Relaxed structures: ScAlN2

In ScAlN2, every Sc atom was replaced by B, Y or In. Each began in the structure of ScAlN2, and the atoms and the lattice relaxed within its symmetry.

ScAlN2 (P-6m2), unstable to distortion according to a learned potential, relaxed in RPBE (ABINIT):
{"group": "P-6m2", "cell": {"a": 3.555, "c": 4.402}, "sites": [["Al", "1a", 0, 0, 0], ["N", "1b", 0, 0, 0.5], ["N", "1c", "1/3", "2/3", 0], ["Sc", "1d", "1/3", "2/3", 0.5]]}

BAlN2 (P-6m2), unstable to distortion according to a learned potential, relaxed in r2SCAN (GPAW):
{"group": "P-6m2", "cell": {"a": 2.894, "c": 5.345}, "sites": [["Al", "1a", 0, 0, 0], ["B", "1d", "1/3", "2/3", 0.5], ["N", "1b", 0, 0, 0.5], ["N", "1c", "1/3", "2/3", 0]]}

YAlN2 (P-6m2), unstable to distortion according to a learned potential, relaxed in PBE (Quantum ESPRESSO):
{"group": "P-6m2", "cell": {"a": 3.759, "c": 4.645}, "sites": [["Al", "1a", 0, 0, 0], ["N", "1b", 0, 0, 0.5], ["N", "1c", "1/3", "2/3", 0], ["Y", "1d", "1/3", "2/3", 0.5]]}

YAlN2 (P-6m2), unstable to distortion according to a learned potential, relaxed in RPBE (ABINIT):
{"group": "P-6m2", "cell": {"a": 3.774, "c": 4.67}, "sites": [["Al", "1a", 0, 0, 0], ["N", "1b", 0, 0, 0.5], ["N", "1c", "1/3", "2/3", 0], ["Y", "1d", "1/3", "2/3", 0.5]]}

YAlN2 (P-6m2), unstable to distortion according to a learned potential, relaxed in r2SCAN (GPAW):
{"group": "P-6m2", "cell": {"a": 3.733, "c": 4.616}, "sites": [["Al", "1a", 0, 0, 0], ["N", "1b", 0, 0, 0.5], ["N", "1c", "1/3", "2/3", 0], ["Y", "1d", "1/3", "2/3", 0.5]]}

InAlN2 (P-6m2), unstable to distortion according to a learned potential, relaxed in PBE (Quantum ESPRESSO):
{"group": "P-6m2", "cell": {"a": 3.583, "c": 4.668}, "sites": [["Al", "1a", 0, 0, 0], ["In", "1d", "1/3", "2/3", 0.5], ["N", "1b", 0, 0, 0.5], ["N", "1c", "1/3", "2/3", 0]]}

InAlN2 (P-6m2), unstable to distortion according to a learned potential, relaxed in LDA (CP2K):
{"group": "P-6m2", "cell": {"a": 3.538, "c": 4.584}, "sites": [["Al", "1a", 0, 0, 0], ["In", "1d", "1/3", "2/3", 0.5], ["N", "1b", 0, 0, 0.5], ["N", "1c", "1/3", "2/3", 0]]}

InAlN2 (P-6m2), held on the lattice of ScAlN2, relaxed in PBE (Quantum ESPRESSO):
{"group": "P-6m2", "cell": {"a": 3.541, "c": 4.376}, "sites": [["Al", "1a", 0, 0, 0], ["In", "1d", "1/3", "2/3", 0.5], ["N", "1b", 0, 0, 0.5], ["N", "1c", "1/3", "2/3", 0]]}

InAlN2 (P-6m2), held on the lattice of ScAlN2, relaxed in r2SCAN (GPAW):
{"group": "P-6m2", "cell": {"a": 3.523, "c": 4.356}, "sites": [["Al", "1a", 0, 0, 0], ["In", "1d", "1/3", "2/3", 0.5], ["N", "1b", 0, 0, 0.5], ["N", "1c", "1/3", "2/3", 0]]}

InAlN2 (P-6m2), held on the lattice of ScAlN2, relaxed in LDA (CP2K):
{"group": "P-6m2", "cell": {"a": 3.49, "c": 4.295}, "sites": [["Al", "1a", 0, 0, 0], ["In", "1d", "1/3", "2/3", 0.5], ["N", "1b", 0, 0, 0.5], ["N", "1c", "1/3", "2/3", 0]]}
